Orthorhombic Ca4Fe6MoO16 from first principles

The starting structure is that of Ca4Al6WO16 (I-43m), with Al replaced by Fe, and W replaced by Mo.

VASP relaxed the atoms and the lattice in PBE+U, with PBE PAW potentials (O, Ca_pv, Fe_pv, Mo_pv), a 520 eV cutoff, Gaussian smearing of 0.05 eV, U = 5.3 eV on Fe d, U = 4.38 eV on Mo d and 3×3×3 k-points along the computed cell's own vectors. r2SCAN was run once at that geometry, with no U, from the same starting spins. The spins are collinear and spin–orbit coupling is left out, so no moment has an orbital part. An atom's moment is the part within a sphere round it, so the atoms' moments needn't add up to the cell's. In a test, such moments on V to Ni lay typically 0.2 to 0.4 μB from measured ordered moments. In a test, a search of spin orders like the one below ended with antiparallel spins for three in four known antiferromagnets, and with parallel ones for seven in eight ferromagnets.

Computing times, on virtual CPUs of a shared server
Method | k-points | Work | Runs | Total CPU time
PBE+U (VASP) | 3×3×3 | 1 cell of 27 atoms, relaxed | 8 | 3.8 h
r2SCAN (VASP) | 3×3×3 | 1 cell of 27 atoms, fixed geometry | 1 | 84 min
A total includes any relaxation, mostly from another method's geometry, and further runs for band edges, spin states, other properties or references, whose cells and meshes can differ.

The relaxed crystal lies within 0.1 Å of the higher symmetry I-43m. In a test of crystals so near a higher symmetry, about one in twenty had stopped over 1 meV per atom short of its minimum. The PBE+U formation energy is against the pure elements, each relaxed by the same method but with no U on Fe or Mo. It includes the fitted corrections of Wang et al. (2021) that the Materials Project uses: −0.687 eV for each O, −2.256 eV for each Fe and −3.202 eV for each Mo. In a test on known compounds, such values lay typically 0.05 eV per atom from measured enthalpies, and over 0.18 in one case of ten. It doesn't show whether the crystal is stable against other compounds.

The crystal is orthorhombic (Fmm2). Its 27-atom cell in fractional coordinates:
a, b, c = 8.502, 8.504, 8.504 Å; α, β, γ = 109.34°, 109.54°, 109.54°
O 0.6997 0.2835 0.2835
O 0.5869 0.5858 0.3056
O 0.5869 0.3056 0.5858
O 0.7161 0.9991 0.4129
O 0.7161 0.4129 0.9991
O 0.2839 0.6968 0.283
O 0.4131 0.9989 0.7187
O 0 0.7152 0.41
O 0 0.41 0.7152
O 0.4131 0.7187 0.9989
O 0.2839 0.283 0.6968
O 0.7917 0.7941 0.7941
O 0 0.002 0.2111
O 0.2083 0.0025 0.0025
O 0 0.2111 0.002
O 0.3003 0.5838 0.5838
Ca 0 0.9987 0.4767
Ca 0 0.4767 0.9987
Ca 0.5257 0.526 0.526
Ca 0.4743 0.0003 0.0003
Fe 0.5 0.2493 0.7493
Fe 0.7505 0.2487 0.4988
Fe 0.7505 0.4988 0.2487
Fe 0.2495 0.4982 0.7483
Fe 0.2495 0.7483 0.4982
Fe 0.5 0.7493 0.2493
Mo 0 0.0027 0.0027

Spin moments in μB, in the same order of atoms:
PBE+U: 0.00 −0.23 0.23 −0.01 0.01 −0.01 0.23 0.00 0.00 −0.23 0.01 0.00 0.00 0.00 0.00 0.00 0.00 0.00 0.00 0.00 4.21 4.17 −4.17 −4.17 4.17 −4.21 0.00
r2SCAN: 0.00 −0.30 0.30 −0.01 0.01 −0.01 0.30 0.00 0.00 −0.30 0.01 0.00 0.00 0.00 0.00 0.00 0.00 0.00 0.00 0.00 3.97 3.92 −3.92 −3.92 3.92 −3.97 0.00

Net spin moment of the 27-atom cell: PBE+U gives 0.00 μB, r2SCAN gives 0.00 μB
Formation energy: PBE+U gives −2.244 eV/atom
Volume: PBE+U gives 17.53 Å³ per atom

In PBE+U the state given has antiparallel spins that cancel, and a gap at the computed k-points. Its spins started with sizes of 5 μB on Fe. The crystal was first relaxed from a start with parallel spins, and two other patterns of signs were then tried at that geometry. The lower lay 160 meV per atom of Fe below the first state, so it was relaxed in its turn and is the one given. The first had parallel spins, with a net moment of 30.00 μB for this cell. An order that wasn't tried may lie lower. The relaxation kept the symmetry of the atoms and their starting spins. Any distortions of under 0.02 Å were then averaged out. The crystal started in the space group I-43m and ended in Fmm2. That change may belong to this one state at 0 K, and need not be seen in a sample.